Relaxed structures: CuAl2O4

In CuAl2O4, one Cu atom in 4 was replaced by Co or Sb. All runs used one cell of 28 atoms, in which the atoms and the lattice relaxed.

Co substituting for Cu in CuAl2O4 (I41/amd), 1 in 4, spin-polarized, relaxed in PBEsol (Quantum ESPRESSO):
{"group": "P-4m2", "cell": {"a": 5.713, "c": 8.107}, "sites": [["Al", "4j", 0, 0.2502, 0.6238], ["Al", "4k", 0.2527, 0.5, 0.8753], ["Co", "1a", 0, 0, 0], ["Cu", "1c", 0.5, 0.5, 0.5], ["Cu", "2g", 0, 0.5, 0.252], ["O", "4j", 0, 0.2206, 0.3891], ["O", "4j", 0, 0.2733, 0.8651], ["O", "4k", 0.2198, 0.5, 0.6432], ["O", "4k", 0.2772, 0.5, 0.1098]]}

Sb substituting for Cu in CuAl2O4 (I41/amd), 1 in 4, spin-polarized, relaxed in PBEsol (Quantum ESPRESSO):
{"group": "P-4m2", "cell": {"a": 5.813, "c": 8.177}, "sites": [["Al", "4j", 0, 0.2534, 0.6153], ["Al", "4k", 0.2622, 0.5, 0.8692], ["Cu", "1c", 0.5, 0.5, 0.5], ["Cu", "2g", 0, 0.5, 0.2521], ["O", "4j", 0, 0.2155, 0.3866], ["O", "4j", 0, 0.2904, 0.8562], ["O", "4k", 0.2186, 0.5, 0.6395], ["O", "4k", 0.2785, 0.5, 0.1076], ["Sb", "1a", 0, 0, 0]]}
